Relaxed structures: MoNbSe4

Biaxial strain was applied to MoNbSe4 in the (0001) plane. Positive strain is tensile. The atoms and the rest of the lattice relaxed, so that the only stress is the imposed one.

MoNbSe4 (P-6m2), -1.6% biaxial strain in the (0001) plane, relaxed in PBE+D3(BJ) (VASP):
{"group": "P-6m2", "cell": {"a": 3.296, "c": 12.674}, "sites": [["Mo", "1b", 0, 0, 0.5], ["Nb", "1c", "1/3", "2/3", 0], ["Se", "2g", 0, 0, 0.1365], ["Se", "2h", "1/3", "2/3", 0.3684]]}

MoNbSe4 (P-6m2), -0.8% biaxial strain in the (0001) plane, relaxed in PBE+D3(BJ) (VASP):
{"group": "P-6m2", "cell": {"a": 3.323, "c": 12.634}, "sites": [["Mo", "1b", 0, 0, 0.5], ["Nb", "1c", "1/3", "2/3", 0], ["Se", "2g", 0, 0, 0.1361], ["Se", "2h", "1/3", "2/3", 0.3688]]}

MoNbSe4 (P-6m2), +0.8% biaxial strain in the (0001) plane, relaxed in PBE+D3(BJ) (VASP):
{"group": "P-6m2", "cell": {"a": 3.376, "c": 12.552}, "sites": [["Mo", "1b", 0, 0, 0.5], ["Nb", "1c", "1/3", "2/3", 0], ["Se", "2g", 0, 0, 0.1353], ["Se", "2h", "1/3", "2/3", 0.3694]]}

MoNbSe4 (P-6m2), +1.6% biaxial strain in the (0001) plane, relaxed in PBE+D3(BJ) (VASP):
{"group": "P-6m2", "cell": {"a": 3.403, "c": 12.51}, "sites": [["Mo", "1b", 0, 0, 0.5], ["Nb", "1c", "1/3", "2/3", 0], ["Se", "2g", 0, 0, 0.1349], ["Se", "2h", "1/3", "2/3", 0.3697]]}

MoNbSe4 (P-6m2), +1.6% biaxial strain in the (0001) plane, other dimensions held, relaxed in PBE+D3(BJ) (VASP):
{"group": "P-6m2", "cell": {"a": 3.403, "c": 12.594}, "sites": [["Mo", "1b", 0, 0, 0.5], ["Nb", "1c", "1/3", "2/3", 0], ["Se", "2g", 0, 0, 0.1342], ["Se", "2h", "1/3", "2/3", 0.3704]]}
